Crystal record: Mn2FePd6 (Fmmm)

The starting structure is a calculated one from the Alexandria database (agm005764297).

Method
PBEsol: plane-wave DFT (VASP), gave the structure
MACE-MPA-0: machine-learned potential, relaxed for itself
r2SCAN: meta-GGA DFT (VASP), at the PBEsol geometry

Computing times, on virtual CPUs of a shared Intel Xeon server
Method | k-points | One run
PBEsol (VASP) | 9×9×9 | not given
r2SCAN (VASP) | 9×9×9 | not given
MACE-MPA-0 | n/a | under 1 s on 1 CPU
PBEsol+DMFT (w2dynamics) | 10×10×10 | 23 min on 16 CPUs
One run is the wall time to compute the 9-atom cell from scratch, at fixed geometry with those k-points, plus any analysis of its bands, orbitals and charges, which differs between methods. DMFT's k-points and times are for primitive cells, which can have fewer atoms, and one run covers its bands and all the iterations of its loop.

The formation energy's elemental references include antiferromagnetic fcc Mn. The density of states is a broadened average over interpolated bands, and can be 20% or more from the value at the Fermi level itself. Bulk Mn2FePd6 was computed with parallel spins. At its relaxed geometry under PBEsol, one antiparallel start ends about 170 meV per magnetic atom lower, so the moment, gap and stability given are not the ground state's. The k-mesh alone can make changes of about 3% in the density of states, so its trend here is hardly resolved.

Properties
Property | PBEsol | MACE-MPA-0 | r2SCAN
Formation energy (eV/atom) | −0.093 | −0.184 | n/a
Spin moment per atom (μB) | 1.39 | n/a | 1.48
Volume per atom (Å³) | 14.12 | 15.05 | n/a
Bulk modulus (GPa) | n/a | 152 | n/a
Density of states at E_F (states/eV per atom) | 0.86 | n/a | 0.48

It has no band gap in PBEsol, and the states at the Fermi level are mainly Pd d, Fe d and Mn d. Dynamical mean-field theory (PBEsol+DMFT in w2dynamics; U = 6.6 eV and J = 0.82 eV on Fe d; U = 6 eV and J = 0.76 eV on Mn d; U = 5.1 eV and J = 0.7 eV on Pd d) describes the paramagnet at 600 K. Such results depend on U and J. The paramagnet is a bad metal, in which d electrons of Mn scatter too strongly to form quasiparticles, so it has no mass enhancement. It has unscreened d moments of up to 3.9 μB.

Stability
At 0 K, MACE-MPA-0 finds no imaginary vibration in a supercell of 72 atoms.

Structure
data_Mn2FePd6
_symmetry_space_group_name_H-M 'Fmmm'
_symmetry_Int_Tables_number 69
_cell_length_a 3.917
_cell_length_b 11.006
_cell_length_c 11.786
_cell_angle_alpha 90
_cell_angle_beta 90
_cell_angle_gamma 90
loop_
_atom_site_label
_atom_site_fract_x
_atom_site_fract_y
_atom_site_fract_z
Mn1 0 0 0.3352
Fe1 0 0 0
Pd1 0 0.3413 0
Pd2 0 0.1593 0.166